Relaxed structures: CoPd2Ni5

The amount of Ag in CoPd2Ni5 was varied, by putting it in place of one Ni atom (site 4 of 5) in cells of 32 and 8 atoms. In each cell the atoms and the lattice relaxed.

Ag substituting for Ni (site 4 of 5) in CoPd2Ni5 (R3m), 5% Ag, spin-polarized, relaxed in PBEsol:
{"group": "R3m", "cell": {"a": 5.153, "c": 49.358}, "sites": [["Ag", "3a", 0, 0, 0.2524], ["Co", "3a", 0, 0, 0.4968], ["Co", "9b", 0.0028, 0.5014, 0.497], ["Ni", "3a", 0, 0, 0.125], ["Ni", "3a", 0, 0, 0.6252], ["Ni", "3a", 0, 0, 0.752], ["Ni", "3a", 0, 0, 0.999], ["Ni", "9b", 0.0002, 0.5001, 0.1248], ["Ni", "9b", 0.0005, 0.5002, 0.2525], ["Ni", "9b", 0.0115, 0.5057, 0.6267], ["Ni", "9b", 0.1667, 0.3334, 0.0854], ["Ni", "9b", 0.1675, 0.335, 0.3315], ["Pd", "3a", 0, 0, 0.375], ["Pd", "3a", 0, 0, 0.8751], ["Pd", "9b", 0.0002, 0.5001, 0.3753], ["Pd", "9b", 0.1679, 0.3357, 0.2067]]}

Ag substituting for Ni (site 4 of 5) in CoPd2Ni5 (R3m), 20% Ag, spin-polarized, relaxed in PBEsol:
8
Lattice="-2.616 0 0 1.308 -2.2655 0 1.308 0.7552 16.7396" pbc="T T T"
Ni 0 0 0.031
Pd -1.308 -0.755 2.156
Ni 0 -1.51 4.282
Ni 0 0 6.213
Co -1.308 -0.755 8.104
Pd 0 -1.51 10.233
Ag 0 0 12.668
Ni 1.308 -0.755 14.901
